Computed properties of CaZnLaAg (P4mm)

This crystal was built from CaMgLaAg (P4mm) by replacing Mg by Zn.

Structure relaxed by r2SCAN in a DFT program. Relaxed separately: the hybrid HSE06.

Computing times, on virtual CPUs of a shared AMD EPYC server
Method | k-points | One run
r2SCAN | 9×9×5 | 31 s on 1 CPU
r2SCAN+SOC | 9×9×5 | 76 s on 2 CPUs
HSE06 | 7×7×4 | 48 s on 2 CPUs
One run is the wall time to compute the 4-atom cell from scratch, at fixed geometry with those k-points, plus any analysis of its bands, orbitals and charges, which differs between methods.

The plasma energy is the unscreened one, from the bands' slopes on the Fermi surface, which was sampled on a fine grid of its own, and not on the k-mesh. It is not the plasmon's energy, which is shifted by transitions between bands. Among metals that have been measured, Drude fits to optical data mostly come within 10% of such values for simple and noble metals. They are up to about 40% lower for transition metals and their compounds, and lower still for strongly correlated ones. The mean over directions is a root mean square, and can be far from the value in any one direction: here the values in the basal plane and along c differ by a factor of up to 1.7. The product ρλ of resistivity and mean free path follows from the Fermi surface alone, which was sampled on a fine grid of its own, and not on the k-mesh. It assumes one mean free path λ for all electrons, and gives neither ρ nor λ by itself. The smaller it is, the less resistivity a thin film's or wire's surfaces add. As a guide to real films it is rough: among metals that have been measured, fits to resistivity against thickness match it for some, and are larger for most, at times tenfold. The mean over directions is a harmonic one, and can be far from the value in any one direction: here the values in the basal plane and along c differ by a factor of up to 3.0. HSE06 tends to make a metal's bands too wide and its moments too large, so a GGA is often nearer to measurement.

The crystal is tetragonal (P4mm). Its primitive cell in extended XYZ format, in Å:
4
Lattice="3.7018 0 0 0 3.7018 0 0 0 7.5743" pbc="T T T"
Zn 1.851 1.851 5.564
Ca 0 0 7.436
Ag 1.851 1.851 1.715
La 0 0 3.713

Property | Method and value
Formation energy (eV/atom) | r2SCAN gives −0.279, HSE06 gives −0.279
Volume per atom (Å³) | r2SCAN gives 25.95, HSE06 gives 26.95
Drude plasma energy (mean over directions), in eV | r2SCAN gives 3.65
Resistivity times mean free path, ρλ (mean over directions), in 10⁻¹⁶ Ω m² | r2SCAN gives 16.0

It has no band gap in r2SCAN. It has none in HSE06 either.

At 0 K, PBEsol in a DFT program finds an imaginary vibration in a supercell of 128 atoms, which may only come from too few k-points, though HSE06 finds no imaginary vibration at the zone centre.